Tetragonal Ta4ZrC4 from first principles

This crystal was derived from Hf4ZrC4 (I4/m) by replacing Hf by Ta.

Structure relaxed by r2SCAN in the program VASP. Relaxed separately: the machine-learned potential PET-MAD-S 1.6 and N12 (VASP).

Computing times, on virtual CPUs of a shared Intel Xeon server
Method | k-points | One run
r2SCAN (VASP) | 8×8×8 | not given
r2SCAN (GPAW) | 8×8×8 | 2.6 min on 8 CPUs
N12 (VASP) | 8×8×8 | not given
PET-MAD-S 1.6 | n/a | under 1 s on 1 CPU
One run is the wall time to compute the 9-atom cell from scratch, at fixed geometry with those k-points, plus any analysis of its bands, orbitals and charges, which differs between methods.

The formation energy's elemental references include diamond-cubic C. N12 is a nonseparable gradient functional of the Minnesota family, fitted to molecules and solids. The density of states is a broadened average over interpolated bands, and can be 20% or more from the value at the Fermi level itself.

The crystal is tetragonal (I4/m). Its primitive cell in JSON:
{"lattice_angstrom": [[-3.5848, 3.5848, 2.2181], [3.5848, -3.5848, 2.2181], [3.5848, 3.5848, -2.2181]], "species": ["C", "C", "C", "C", "Zr", "Ta", "Ta", "Ta", "Ta"], "fractional": [[0.1008, 0.6941, 0.7949], [0.8992, 0.3059, 0.2051], [0.3059, 0.1008, 0.4067], [0.6941, 0.8992, 0.5933], [0.0, 0.0, 0.0], [0.1837, 0.3861, 0.5698], [0.8163, 0.6139, 0.4302], [0.6139, 0.1837, 0.7976], [0.3861, 0.8163, 0.2024]]}

Property | r2SCAN | PET-MAD-S 1.6 | N12
Formation energy (eV/atom) | −0.790 | −0.794 | −0.758
Volume per atom (Å³) | 12.67 | 12.59 | 12.19
Bulk modulus (GPa) | n/a | 231 | n/a
Density of states at E_F (states/eV per atom) | 0.41 | n/a | 0.42

It has no band gap in r2SCAN, and the states at the Fermi level are mainly Ta d and Zr d.

At 0 K, PET-MAD-S 1.6 finds no imaginary vibration in a supercell of 72 atoms.